Relaxed structures: ZrVSiGe

Biaxial strain was applied to ZrVSiGe in the (001) plane. Positive strain is tensile. Indices refer to the conventional cell of the ordered crystal (Pmm2). The atoms and the rest of the lattice relaxed, so that the only stress is the imposed one.

ZrVSiGe (Pmm2), unstable to distortion according to a learned potential, relaxed in PBE (VASP):
{"group": "Pmm2", "cell": {"a": 3.474, "b": 3.99, "c": 4.791}, "sites": [["Ge", "1b", 0, 0.5, 0.5649], ["Si", "1d", 0.5, 0.5, 0.141], ["V", "1c", 0.5, 0, 0.4947], ["Zr", "1a", 0, 0, 0.0024]]}

ZrVSiGe (Pmm2), unstable to distortion according to a learned potential, relaxed in vdW-DF-cx (SIESTA):
{"group": "Pmm2", "cell": {"a": 3.533, "b": 3.939, "c": 4.668}, "sites": [["Ge", "1b", 0, 0.5, 0.56], ["Si", "1d", 0.5, 0.5, 0.1254], ["V", "1c", 0.5, 0, 0.5068], ["Zr", "1a", 0, 0, 0.0109]]}

ZrVSiGe (Pmm2), -2.4% biaxial strain in the (001) plane, relaxed in PBEsol (GPAW):
{"group": "Pmm2", "cell": {"a": 3.412, "b": 3.833, "c": 4.818}, "sites": [["Ge", "1b", 0, 0.5, 0.5623], ["Si", "1d", 0.5, 0.5, 0.1428], ["V", "1c", 0.5, 0, 0.4989], ["Zr", "1a", 0, 0, 0.999]]}

ZrVSiGe (Pmm2), -2.4% biaxial strain in the (001) plane, relaxed in PBE (VASP):
{"group": "Pmm2", "cell": {"a": 3.392, "b": 3.894, "c": 4.955}, "sites": [["Ge", "1b", 0, 0.5, 0.566], ["Si", "1d", 0.5, 0.5, 0.1537], ["V", "1c", 0.5, 0, 0.4915], ["Zr", "1a", 0, 0, 0.9918]]}

ZrVSiGe (Pmm2), -2.4% biaxial strain in the (001) plane, relaxed in vdW-DF-cx (SIESTA):
{"group": "Pmm2", "cell": {"a": 3.447, "b": 3.846, "c": 4.833}, "sites": [["Ge", "1b", 0, 0.5, 0.5608], ["Si", "1d", 0.5, 0.5, 0.1389], ["V", "1c", 0.5, 0, 0.5016], ["Zr", "1a", 0, 0, 0.0016]]}

ZrVSiGe (Pmm2), -1.2% biaxial strain in the (001) plane, relaxed in PBEsol (GPAW):
{"group": "Pmm2", "cell": {"a": 3.454, "b": 3.88, "c": 4.732}, "sites": [["Ge", "1b", 0, 0.5, 0.5615], ["Si", "1d", 0.5, 0.5, 0.1351], ["V", "1c", 0.5, 0, 0.5016], ["Zr", "1a", 0, 0, 0.0048]]}

ZrVSiGe (Pmm2), -1.2% biaxial strain in the (001) plane, relaxed in PBE (VASP):
{"group": "Pmm2", "cell": {"a": 3.433, "b": 3.942, "c": 4.862}, "sites": [["Ge", "1b", 0, 0.5, 0.5653], ["Si", "1d", 0.5, 0.5, 0.1457], ["V", "1c", 0.5, 0, 0.4934], ["Zr", "1a", 0, 0, 0.9986]]}

ZrVSiGe (Pmm2), -1.2% biaxial strain in the (001) plane, relaxed in vdW-DF-cx (SIESTA):
{"group": "Pmm2", "cell": {"a": 3.49, "b": 3.893, "c": 4.747}, "sites": [["Ge", "1b", 0, 0.5, 0.5601], ["Si", "1d", 0.5, 0.5, 0.1312], ["V", "1c", 0.5, 0, 0.5045], ["Zr", "1a", 0, 0, 0.0071]]}

ZrVSiGe (Pmm2), +1.2% biaxial strain in the (001) plane, relaxed in PBEsol (GPAW) (doubtful):
{"group": "Pmm2", "cell": {"a": 3.538, "b": 3.974, "c": 4.567}, "sites": [["Ge", "1b", 0, 0.5, 0.561], ["Si", "1d", 0.5, 0.5, 0.1232], ["V", "1c", 0.5, 0, 0.5068], ["Zr", "1a", 0, 0, 0.0121]]}

ZrVSiGe (Pmm2), +1.2% biaxial strain in the (001) plane, relaxed in PBE (VASP):
{"group": "Pmm2", "cell": {"a": 3.517, "b": 4.037, "c": 4.713}, "sites": [["Ge", "1b", 0, 0.5, 0.5643], ["Si", "1d", 0.5, 0.5, 0.1363], ["V", "1c", 0.5, 0, 0.4968], ["Zr", "1a", 0, 0, 0.0056]]}

ZrVSiGe (Pmm2), +1.2% biaxial strain in the (001) plane, relaxed in vdW-DF-cx (SIESTA):
{"group": "Pmm2", "cell": {"a": 3.575, "b": 3.987, "c": 4.595}, "sites": [["Ge", "1b", 0, 0.5, 0.5605], ["Si", "1d", 0.5, 0.5, 0.1199], ["V", "1c", 0.5, 0, 0.5089], ["Zr", "1a", 0, 0, 0.0136]]}

ZrVSiGe (Pmm2), +2.4% biaxial strain in the (001) plane, relaxed in PBEsol (GPAW) (doubtful):
{"group": "Pmm2", "cell": {"a": 3.58, "b": 4.021, "c": 4.491}, "sites": [["Ge", "1b", 0, 0.5, 0.5609], ["Si", "1d", 0.5, 0.5, 0.1178], ["V", "1c", 0.5, 0, 0.5093], ["Zr", "1a", 0, 0, 0.015]]}

ZrVSiGe (Pmm2), +2.4% biaxial strain in the (001) plane, relaxed in PBE (VASP):
{"group": "Pmm2", "cell": {"a": 3.558, "b": 4.085, "c": 4.636}, "sites": [["Ge", "1b", 0, 0.5, 0.5644], ["Si", "1d", 0.5, 0.5, 0.132], ["V", "1c", 0.5, 0, 0.4989], ["Zr", "1a", 0, 0, 0.0078]]}

ZrVSiGe (Pmm2), +2.4% biaxial strain in the (001) plane, relaxed in vdW-DF-cx (SIESTA):
{"group": "Pmm2", "cell": {"a": 3.617, "b": 4.035, "c": 4.521}, "sites": [["Ge", "1b", 0, 0.5, 0.561], ["Si", "1d", 0.5, 0.5, 0.1152], ["V", "1c", 0.5, 0, 0.5107], ["Zr", "1a", 0, 0, 0.0161]]}

ZrVSiGe (Pmm2), +2.4% biaxial strain in the (001) plane, other dimensions held, relaxed in PBEsol (GPAW) (doubtful):
{"group": "Pmm2", "cell": {"a": 3.58, "b": 4.021, "c": 4.646}, "sites": [["Ge", "1b", 0, 0.5, 0.562], ["Si", "1d", 0.5, 0.5, 0.1311], ["V", "1c", 0.5, 0, 0.5009], ["Zr", "1a", 0, 0, 0.009]]}

ZrVSiGe (Pmm2), +2.4% biaxial strain in the (001) plane, other dimensions held, relaxed in PBE (VASP):
{"group": "Pmm2", "cell": {"a": 3.558, "b": 4.085, "c": 4.789}, "sites": [["Ge", "1b", 0, 0.5, 0.5649], ["Si", "1d", 0.5, 0.5, 0.1427], ["V", "1c", 0.5, 0, 0.4918], ["Zr", "1a", 0, 0, 0.0037]]}

ZrVSiGe (Pmm2), +2.4% biaxial strain in the (001) plane, other dimensions held, relaxed in vdW-DF-cx (SIESTA):
{"group": "Pmm2", "cell": {"a": 3.617, "b": 4.035, "c": 4.668}, "sites": [["Ge", "1b", 0, 0.5, 0.5617], ["Si", "1d", 0.5, 0.5, 0.1278], ["V", "1c", 0.5, 0, 0.503], ["Zr", "1a", 0, 0, 0.0105]]}
